Relaxed structures: CrPt2Ag

In CrPt2Ag, every Ag atom was replaced by Cu, Zn or Cd. Each began in the structure of CrPt2Ag, and the atoms and the lattice relaxed within its symmetry.

CrPt2Ag (P4/mmm), spin-polarized, relaxed in PBEsol (our DFT code):
{"group": "P4/mmm", "cell": {"a": 2.741, "c": 7.764}, "sites": [["Ag", "1b", 0, 0, 0.5], ["Cr", "1a", 0, 0, 0], ["Pt", "2h", 0.5, 0.5, 0.2258]]}

CrPt2Ag (P4/mmm), spin-polarized, relaxed in BEEF-vdW (VASP):
{"group": "P4/mmm", "cell": {"a": 2.819, "c": 7.912}, "sites": [["Ag", "1b", 0, 0, 0.5], ["Cr", "1a", 0, 0, 0], ["Pt", "2h", 0.5, 0.5, 0.2238]]}

CrPt2Ag (P4/mmm), spin-polarized, relaxed in HSE06 (our DFT code):
{"group": "P4/mmm", "cell": {"a": 2.809, "c": 7.784}, "sites": [["Ag", "1b", 0, 0, 0.5], ["Cr", "1a", 0, 0, 0], ["Pt", "2h", 0.5, 0.5, 0.2299]]}

CrPt2Cu (P4/mmm), spin-polarized, relaxed in PBEsol (our DFT code):
{"group": "P4/mmm", "cell": {"a": 2.71, "c": 7.259}, "sites": [["Cr", "1a", 0, 0, 0], ["Cu", "1b", 0, 0, 0.5], ["Pt", "2h", 0.5, 0.5, 0.2469]]}

CrPt2Cu (P4/mmm), spin-polarized, relaxed in BEEF-vdW (VASP):
{"group": "P4/mmm", "cell": {"a": 2.78, "c": 7.367}, "sites": [["Cr", "1a", 0, 0, 0], ["Cu", "1b", 0, 0, 0.5], ["Pt", "2h", 0.5, 0.5, 0.2464]]}

CrPt2Cu (P4/mmm), spin-polarized, relaxed in HSE06 (our DFT code):
{"group": "P4/mmm", "cell": {"a": 2.776, "c": 7.27}, "sites": [["Cr", "1a", 0, 0, 0], ["Cu", "1b", 0, 0, 0.5], ["Pt", "2h", 0.5, 0.5, 0.2521]]}

CrPt2Zn (P4/mmm), spin-polarized, relaxed in PBEsol (our DFT code):
{"group": "P4/mmm", "cell": {"a": 2.741, "c": 7.336}, "sites": [["Cr", "1a", 0, 0, 0], ["Pt", "2h", 0.5, 0.5, 0.2452], ["Zn", "1b", 0, 0, 0.5]]}

CrPt2Zn (P4/mmm), spin-polarized, relaxed in BEEF-vdW (VASP):
{"group": "P4/mmm", "cell": {"a": 2.82, "c": 7.412}, "sites": [["Cr", "1a", 0, 0, 0], ["Pt", "2h", 0.5, 0.5, 0.2475], ["Zn", "1b", 0, 0, 0.5]]}

CrPt2Zn (P4/mmm), spin-polarized, relaxed in HSE06 (our DFT code):
{"group": "P4/mmm", "cell": {"a": 2.818, "c": 7.301}, "sites": [["Cr", "1a", 0, 0, 0], ["Pt", "2h", 0.5, 0.5, 0.2565], ["Zn", "1b", 0, 0, 0.5]]}

CrPt2Cd (P4/mmm), spin-polarized, relaxed in BEEF-vdW (VASP):
{"group": "P4/mmm", "cell": {"a": 2.879, "c": 7.842}, "sites": [["Cd", "1b", 0, 0, 0.5], ["Cr", "1a", 0, 0, 0], ["Pt", "2h", 0.5, 0.5, 0.2234]]}

CrPt2Cd (P4/mmm), spin-polarized, relaxed in HSE06 (our DFT code):
{"group": "P4/mmm", "cell": {"a": 2.857, "c": 7.757}, "sites": [["Cd", "1b", 0, 0, 0.5], ["Cr", "1a", 0, 0, 0], ["Pt", "2h", 0.5, 0.5, 0.2323]]}

CrPt2Cd (P4/mmm), held on the lattice of CrPt2Ag, spin-polarized, relaxed in r2SCAN (our DFT code):
{"group": "P4/mmm", "cell": {"a": 2.796, "c": 7.786}, "sites": [["Cd", "1b", 0, 0, 0.5], ["Cr", "1a", 0, 0, 0], ["Pt", "2h", 0.5, 0.5, 0.2285]]}

CrPt2Cd (P4/mmm), held on the lattice of CrPt2Ag, spin-polarized, relaxed in PBEsol (our DFT code):
{"group": "P4/mmm", "cell": {"a": 2.741, "c": 7.764}, "sites": [["Cd", "1b", 0, 0, 0.5], ["Cr", "1a", 0, 0, 0], ["Pt", "2h", 0.5, 0.5, 0.2244]]}

CrPt2Cd (P4/mmm), held on the lattice of CrPt2Ag, spin-polarized, relaxed in BEEF-vdW (VASP):
{"group": "P4/mmm", "cell": {"a": 2.819, "c": 7.913}, "sites": [["Cd", "1b", 0, 0, 0.5], ["Cr", "1a", 0, 0, 0], ["Pt", "2h", 0.5, 0.5, 0.2235]]}

CrPt2Cd (P4/mmm), held on the lattice of CrPt2Ag, spin-polarized, relaxed in HSE06 (our DFT code):
{"group": "P4/mmm", "cell": {"a": 2.809, "c": 7.782}, "sites": [["Cd", "1b", 0, 0, 0.5], ["Cr", "1a", 0, 0, 0], ["Pt", "2h", 0.5, 0.5, 0.2316]]}
